Relaxed structures: ZrNb3C4

The amount of P in ZrNb3C4 was varied, by putting it in place of one C atom (next to 3 Nb and 3 Zr) in cells of 32 and 8 atoms. In each cell the atoms and the lattice relaxed.

P substituting for C (next to 3 Nb and 3 Zr) in ZrNb3C4 (R-3m), 6.25% P, relaxed in r2SCAN (VASP):
{"group": "R3m", "cell": {"a": 6.47, "c": 31.715}, "sites": [["C", "3a", 0, 0, 0.1206], ["C", "3a", 0, 0, 0.3738], ["C", "3a", 0, 0, 0.6296], ["C", "9b", 0.0001, 0.5001, 0.8776], ["C", "9b", 0.0006, 0.5003, 0.1214], ["C", "9b", 0.1677, 0.3354, 0.7075], ["C", "9b", 0.1679, 0.3358, 0.9598], ["Nb", "3a", 0, 0, 0.2523], ["Nb", "3a", 0, 0, 0.7476], ["Nb", "3a", 0, 0, 0.9998], ["Nb", "9b", 0.0004, 0.5002, 0.7477], ["Nb", "9b", 0.0292, 0.5146, 0.2544], ["Nb", "9b", 0.1702, 0.3403, 0.3335], ["P", "3a", 0, 0, 0.8794], ["Zr", "3a", 0, 0, 0.4997], ["Zr", "9b", 0.1726, 0.3451, 0.8304]]}

P substituting for C (next to 3 Nb and 3 Zr) in ZrNb3C4 (R-3m), 6.25% P, relaxed in PBEsol (VASP):
{"group": "R3m", "cell": {"a": 6.418, "c": 31.481}, "sites": [["C", "3a", 0, 0, 0.1263], ["C", "3a", 0, 0, 0.3796], ["C", "3a", 0, 0, 0.8705], ["C", "9b", 0.0018, 0.5009, 0.1258], ["C", "9b", 0.002, 0.501, 0.8736], ["C", "9b", 0.1668, 0.3336, 0.9556], ["C", "9b", 0.167, 0.334, 0.712], ["Nb", "3a", 0, 0, 0.2479], ["Nb", "3a", 0, 0, 0.5001], ["Nb", "3a", 0, 0, 0.7524], ["Nb", "9b", 0.0058, 0.5029, 0.4998], ["Nb", "9b", 0.1669, 0.3337, 0.0856], ["Nb", "9b", 0.1805, 0.361, 0.5787], ["P", "3a", 0, 0, 0.6208], ["Zr", "3a", 0, 0, 0.0002], ["Zr", "9b", 0.0121, 0.5061, 0.003]]}

P substituting for C (next to 3 Nb and 3 Zr) in ZrNb3C4 (R-3m), 25% P, relaxed in r2SCAN (VASP):
8
Lattice="1.6287 2.8211 0 -1.6287 2.8211 0 0 -1.8807 11.2131" pbc="T T T"
P 0 1.881 1.521
Nb 0 3.761 3.242
C 0 0 4.428
Nb 0 1.881 5.667
C 0 3.761 6.973
Nb 0 0 8.283
C 0 1.881 9.533
Zr 0 3.761 10.812

P substituting for C (next to 3 Nb and 3 Zr) in ZrNb3C4 (R-3m), 25% P, relaxed in PBEsol (VASP):
8
Lattice="1.6113 2.7908 0 -1.6113 2.7908 0 0 -1.8605 11.1869" pbc="T T T"
P 0 1.861 1.515
Nb 0 3.721 3.248
C 0 0 4.426
Nb 0 1.861 5.663
C 0 3.721 6.957
Nb 0 0 8.257
C 0 1.861 9.497
Zr 0 3.721 10.778
